Relaxed structures: YRuAl11

One point defect at a time was put into YRuAl11: Al vacancy (next to 8 Al and 2 Ru); Al vacancy (next to 10 Al); Y-on-Al antisite (next to 10 Al). The perfect cell has 26 atoms. Its lattice was held, and the atoms relaxed.

A neutral Al vacancy (next to 8 Al and 2 Ru) in YRuAl11 (P-1), 26-atom cell, relaxed in r2SCAN:
25
Lattice="2.5874 -6.3115 -0.0218 2.7393 0 6.574 -7.7622 -6.3115 0.0653" pbc="T T T"
Al -3.881 -9.467 0.033
Al -1.278 -9.378 0.031
Al -1.294 -3.156 0.011
Y -2.553 -6.282 0.086
Al -5.167 -7.711 1.5
Al -5.149 -4.958 1.485
Al 0.104 -7.614 1.622
Al 0.073 -4.962 1.616
Al 2.668 -4.25 2.323
Al -2.449 -8.497 2.401
Al -2.48 -4.075 2.429
Al 0.065 -2.114 2.369
Ru -6.314 -6.336 3.316
Al -3.805 -6.311 3.331
Ru -1.296 -6.287 3.345
Al -2.573 -10.438 4.238
Al 0.087 -4.198 4.227
Al 2.632 -2.236 4.166
Al 0.072 -8.373 4.251
Al 2.666 -7.66 4.958
Al 2.635 -5.009 4.952
Al -2.461 -7.665 5.176
Al -2.443 -4.912 5.161
Al 4.017 -3.245 6.543
Y 2.705 -0.03 6.51

A neutral Al vacancy (next to 8 Al and 2 Ru) in YRuAl11 (P-1), 26-atom cell, relaxed in PBEsol:
25
Lattice="2.5885 -6.3069 -0.0211 2.742 -0.0001 6.5834 -7.7653 -6.3068 0.0635" pbc="T T T"
Al -3.883 -9.46 0.032
Al -1.278 -9.374 0.032
Al -1.294 -3.153 0.011
Y -2.551 -6.277 0.094
Al -5.176 -7.706 1.498
Al -5.158 -4.97 1.473
Al 0.101 -7.592 1.606
Al 0.068 -4.96 1.606
Al 2.652 -4.289 2.334
Al -2.444 -8.485 2.404
Al -2.481 -4.07 2.435
Al 0.044 -2.081 2.38
Ru -6.31 -6.337 3.324
Al -3.806 -6.307 3.334
Ru -1.302 -6.277 3.344
Al -2.579 -10.436 4.243
Al 0.09 -8.325 4.25
Al 0.109 -4.226 4.225
Al 2.635 -2.237 4.169
Al 2.674 -7.654 4.978
Al 2.641 -5.022 4.978
Al -2.454 -7.644 5.195
Al -2.436 -4.907 5.17
Y 2.705 -0.03 6.51
Al 4.02 -3.24 6.551

A neutral Al vacancy (next to 10 Al) in YRuAl11 (P-1), 26-atom cell, relaxed in r2SCAN:
25
Lattice="2.5874 -6.3115 -0.0218 2.7393 0 6.574 -7.7622 -6.3115 0.0653" pbc="T T T"
Al -1.294 -3.156 0.011
Y -0.056 -0.104 0.011
Al -6.28 -9.571 0.067
Al -5.038 -7.739 1.463
Al -0.005 -7.687 1.5
Al -5.201 -4.941 1.45
Al 0.003 -4.946 1.498
Al -5.054 -10.446 2.399
Al -2.49 -8.489 2.399
Al -2.504 -4.122 2.404
Al 0.154 -2.196 2.37
Ru -6.385 -6.318 3.292
Al -3.805 -6.311 3.331
Al 1.37 -6.311 3.287
Ru -1.225 -6.305 3.369
Al -2.533 -10.446 4.24
Al 0.031 -8.489 4.24
Al -0.002 -4.115 4.226
Al -5.106 -8.501 4.257
Al 2.737 -7.677 5.076
Al 2.744 -4.936 5.074
Al -2.409 -7.682 5.211
Al -2.572 -4.884 5.199
Al 1.257 -9.364 6.573
Y 0.207 -6.207 6.584

A neutral Al vacancy (next to 10 Al) in YRuAl11 (P-1), 26-atom cell, relaxed in PBEsol:
25
Lattice="2.5885 -6.3069 -0.0211 2.742 -0.0001 6.5834 -7.7653 -6.3068 0.0635" pbc="T T T"
Al -1.294 -3.153 0.011
Y -0.06 -0.111 0.015
Al -6.253 -9.586 0.069
Al -5.209 -4.948 1.433
Al -5.032 -7.728 1.453
Al -0.01 -7.677 1.498
Al -0.001 -4.951 1.493
Al -5.044 -10.444 2.399
Al -2.497 -8.478 2.401
Al -2.505 -4.126 2.401
Al 0.164 -2.191 2.369
Ru -6.384 -6.313 3.289
Al -3.806 -6.307 3.334
Al 1.371 -6.307 3.292
Ru -1.228 -6.3 3.379
Al -2.527 -10.443 4.246
Al 0.02 -8.477 4.248
Al -0.01 -4.116 4.235
Al -5.106 -8.488 4.267
Al 2.743 -7.663 5.09
Al 2.752 -4.937 5.086
Al -2.403 -7.666 5.235
Al -2.579 -4.886 5.215
Al 1.229 -9.335 6.579
Y 0.213 -6.196 6.59

A neutral Y-on-Al antisite (next to 10 Al) in YRuAl11 (P-1), 26-atom cell, relaxed in r2SCAN:
26
Lattice="2.5874 -6.3115 -0.0218 2.7393 0 6.574 -7.7622 -6.3115 0.0653" pbc="T T T"
Y -3.881 -9.467 0.033
Y 2.572 -6.33 0.028
Al -1.294 -3.156 0.011
Al 1.206 -3.085 0
Al 0.029 -7.645 1.446
Al 0.022 -4.951 1.464
Al -5.23 -7.69 1.628
Al -5.142 -4.964 1.626
Al -2.481 -4.151 2.337
Al -2.407 -8.483 2.37
Al 2.666 -4.151 2.431
Al 0.015 -2.174 2.404
Ru -1.224 -6.274 3.235
Al -3.805 -6.311 3.331
Al 1.37 -6.311 3.287
Ru 1.376 -0.037 3.361
Al 0.073 -8.472 4.143
Al 0.137 -4.137 4.192
Al -2.616 -10.451 4.27
Al 2.633 -2.161 4.259
Al -2.468 -7.659 5.035
Al -2.381 -4.933 5.033
Al 2.718 -7.672 5.11
Al 2.71 -4.978 5.128
Y 0.168 -6.293 6.546
Al -1.054 -3.226 6.596

A neutral Y-on-Al antisite (next to 10 Al) in YRuAl11 (P-1), 26-atom cell, relaxed in PBEsol:
26
Lattice="2.5885 -6.3069 -0.0211 2.742 -0.0001 6.5834 -7.7653 -6.3068 0.0635" pbc="T T T"
Y -3.883 -9.46 0.032
Y 2.567 -6.317 0.034
Al -1.294 -3.153 0.011
Al 1.211 -3.085 0.001
Al 0.026 -7.637 1.446
Al 0.019 -4.958 1.454
Al -5.23 -7.672 1.607
Al -5.148 -4.967 1.61
Al -2.481 -4.157 2.339
Al -2.422 -8.47 2.363
Al 2.679 -4.149 2.426
Al 0.028 -2.165 2.409
Ru -1.227 -6.271 3.24
Al -3.806 -6.307 3.334
Al 1.371 -6.307 3.292
Ru 1.381 -0.036 3.364
Al 0.063 -8.465 4.158
Al 0.126 -4.142 4.195
Al -2.601 -10.45 4.284
Al 2.635 -2.15 4.265
Al 2.723 -7.656 5.129
Al -2.464 -7.647 5.059
Al 2.716 -4.977 5.138
Al -2.382 -4.942 5.062
Y 0.175 -6.297 6.55
Al -1.058 -3.222 6.604
